Relaxed structures: Re2RuPtSi2

Films of Re2RuPtSi2 with (100) faces were cut to different thicknesses. Each has the bulk's composition, and bare surfaces. Indices refer to the conventional cell of the ordered crystal (Pmn21). The in-plane lattice was held at the bulk's, and all atoms relaxed.

The (100) surface of Re2RuPtSi2 (Pmn21), 3.9 Å film, relaxed in PBEsol (VASP):
12
Lattice="5.852 0 0 0 7.0904 0 0 0 14.9707" pbc="T T F"
Pt 5.392 0.005 6.048
Ru 2.614 3.542 6.274
Si 3.094 7.087 6.287
Si 0.246 3.545 6.351
Re 1.384 1.456 7.381
Re 1.377 5.637 7.375
Re 4.475 2.092 7.596
Re 4.468 5.001 7.589
Si 5.606 0 8.62
Si 2.758 3.542 8.683
Ru 3.238 7.087 8.696
Pt 0.46 3.55 8.923

The (100) surface of Re2RuPtSi2 (Pmn21), 5.9 Å film, relaxed in PBEsol (VASP):
18
Lattice="5.852 0 0 0 7.0904 0 0 0 16.9414" pbc="T T F"
Si 3.125 6.397 6.202
Si 5.439 4.131 6.359
Ru 2.041 4.287 6.509
Pt 5.575 6.551 6.452
Re 4.3 1.955 6.601
Re 1.924 1.334 6.999
Ru 3.658 0.282 8.471
Si 0.032 0.772 8.471
Si 2.868 3.063 8.471
Pt 0.349 3.159 8.471
Re 4.219 4.999 8.471
Re 1.564 5.771 8.471
Re 1.924 1.334 9.942
Re 4.3 1.955 10.34
Ru 2.041 4.287 10.433
Pt 5.575 6.551 10.489
Si 5.439 4.131 10.583
Si 3.125 6.397 10.74

The (100) surface of Re2RuPtSi2 (Pmn21), 7.9 Å film, relaxed in PBEsol (VASP):
24
Lattice="5.852 0 0 0 7.0904 0 0 0 18.9121" pbc="T T F"
Pt 5.772 6.522 6.277
Si 5.532 4.055 6.355
Si 3.268 6.385 6.368
Re 4.488 1.823 6.523
Ru 2.125 4.254 6.486
Re 1.986 1.396 6.724
Si 3.052 2.975 8.307
Re 4.299 5.079 8.312
Si 0.04 0.709 8.412
Re 1.522 5.744 8.415
Pt 0.48 3.05 8.47
Ru 3.447 0.552 8.643
Ru 2.405 4.097 10.269
Pt 5.372 6.595 10.442
Re 4.33 2.199 10.498
Si 5.812 4.254 10.5
Re 1.553 1.534 10.6
Si 2.8 6.52 10.605
Re 3.866 4.941 12.188
Ru 3.727 0.708 12.427
Re 1.364 5.368 12.389
Si 2.584 2.84 12.545
Si 0.32 0.509 12.557
Pt 0.08 2.977 12.635
